Crystal record: NaZn2AlSe4 (I-42m)

This crystal was built from NaMg2AlSe4 (I-42m) by replacing Mg by Zn.

How was it computed?
Structure relaxed by PBEsol in the program VASP. Also run on that structure: the hybrid HSE06 (VASP). Relaxed separately: the machine-learned potential PET-OMat-S.

Computing times, on virtual CPUs of a shared Intel Xeon server
Method | k-points | One run
PBEsol (VASP) | 8×8×8 | not given
r2SCAN (GPAW) | 8×8×8 | 7 min on 8 CPUs
DD-PBE0 (VASP) | 5×5×5 | not given
HSE06 (VASP) | 5×5×5 | not given
PET-OMat-S | n/a | under 1 s on 1 CPU
One run is the wall time to compute the 8-atom cell from scratch, at fixed geometry with those k-points, plus any analysis of its bands, orbitals and charges, which differs between methods. One run of DD-PBE0 (VASP) leaves out the run for its permittivity.

Where are the atoms?
The crystal is tetragonal (I-42m). Its primitive cell in JSON:
{"lattice_angstrom": [[-2.9812, 2.9812, 5.4648], [2.9812, -2.9812, 5.4648], [2.9812, 2.9812, -5.4648]], "species": ["Na", "Zn", "Zn", "Al", "Se", "Se", "Se", "Se"], "fractional": [[0.0, 0.0, 0.0], [0.25, 0.75, 0.5], [0.75, 0.25, 0.5], [0.5, 0.5, 0.0], [0.1417, 0.5931, 0.0], [0.4069, 0.4069, 0.5486], [0.5931, 0.1417, 0.0], [0.8583, 0.8583, 0.4514]]}

Na has 4 Se at 2.73 Å; Al has 4 Se at 2.39 Å; Zn has 4 Se at 2.48 Å.

What does the calculation predict?
Band gap (eV): PBEsol gives 1.53, HSE06 gives 2.71
Formation energy (eV/atom): PBEsol gives −0.782, PET-OMat-S gives −0.837
Volume per atom (Å³): PBEsol gives 24.28, PET-OMat-S gives 25.40
Bulk modulus (GPa): PBEsol gives 51, PET-OMat-S gives 46

In PBEsol the gap is direct; the valence edge is mainly Se p; the conduction edge is mainly Zn s and Se s.

What is known of its stability?
At 0 K, PBEsol finds no imaginary vibration at the zone centre.